Relaxed structures: Ba2SnS4

In Ba2SnS4, one S atom in 16 (site 1 of 4) was replaced by As or Se. All runs used one cell of 28 atoms, in which the atoms and the lattice relaxed.

Ba2SnS4 (P21/c), relaxed in PBE (VASP):
{"group": "P2_1/c", "cell": {"a": 8.575, "b": 8.79, "c": 12.12, "beta": 112.75}, "sites": [["Ba", "4e", 0.0399, 0.1837, 0.3483], ["Ba", "4e", 0.4256, 0.1188, 0.165], ["S", "4e", 0.0862, 0.621, 0.45], ["S", "4e", 0.2489, 0.0165, 0.6087], ["S", "4e", 0.265, 0.605, 0.793], ["S", "4e", 0.4263, 0.1949, 0.9017], ["Sn", "4e", 0.2993, 0.6875, 0.9912]]}

As substituting for S (site 1 of 4) in Ba2SnS4 (P21/c), 1 in 16, spin-polarized, relaxed in PBE (VASP):
28
Lattice="8.4117 -0.0008 -0.0707 -0.0011 8.9571 0.0645 3.7176 0.0822 11.1849" pbc="T T T"
Sn 5.861 6.156 0.04
S 7.526 7.822 0.493
S 4.364 1.757 1.114
S 1.608 4.661 1.243
Ba 7.371 2.927 1.716
Ba 2.818 7.945 1.87
S 5.208 5.464 2.267
S 9.322 1.01 3.212
Ba 3.297 3.445 3.782
Ba 7.21 7.314 3.758
S 4.616 0.157 4.435
S 1.77 6.252 4.479
S 6.965 3.367 4.966
Sn 8.549 1.603 5.46
Sn 3.558 7.319 5.751
S 5.136 5.592 6.245
S 10.39 2.755 6.623
As 7.476 8.633 6.919
Ba 4.944 1.823 7.348
Ba 8.843 5.479 7.334
S 2.738 8.05 7.902
S 6.921 3.624 8.922
Ba 9.426 1.199 9.4
Ba 4.768 6.218 9.489
S 10.543 4.42 9.939
S 7.773 7.359 10.037
S 4.557 1.274 10.641
Sn 6.236 2.915 11.118

Se substituting for S (site 1 of 4) in Ba2SnS4 (P21/c), 1 in 16, relaxed in PBE (VASP):
28
Lattice="8.6204 -0.0123 0.0442 -0.0126 8.7836 0.0071 3.9624 0.0035 11.2218" pbc="T T T"
Sn 6.003 6.02 0.136
S 7.628 7.712 0.599
S 4.46 1.725 1.114
S 1.624 4.549 1.227
Ba 7.566 2.759 1.742
Ba 2.917 7.738 1.886
S 5.368 5.287 2.349
S 9.535 0.911 3.318
Ba 3.35 3.355 3.753
Ba 7.337 7.113 3.92
S 4.673 0.137 4.396
S 1.801 6.122 4.521
S 7.284 3.344 5.072
Sn 8.896 1.64 5.533
Sn 3.667 7.138 5.722
S 5.254 5.407 6.179
S 10.758 2.651 6.739
Se 7.844 8.548 6.942
Ba 5.188 1.707 7.317
Ba 9.25 5.397 7.521
S 3.053 7.877 7.94
S 7.208 3.486 8.919
Ba 9.715 1.04 9.439
Ba 5.029 6.044 9.529
S 10.971 4.235 10.05
S 8.113 7.058 10.168
S 4.922 1.088 10.662
Sn 6.568 2.758 11.131
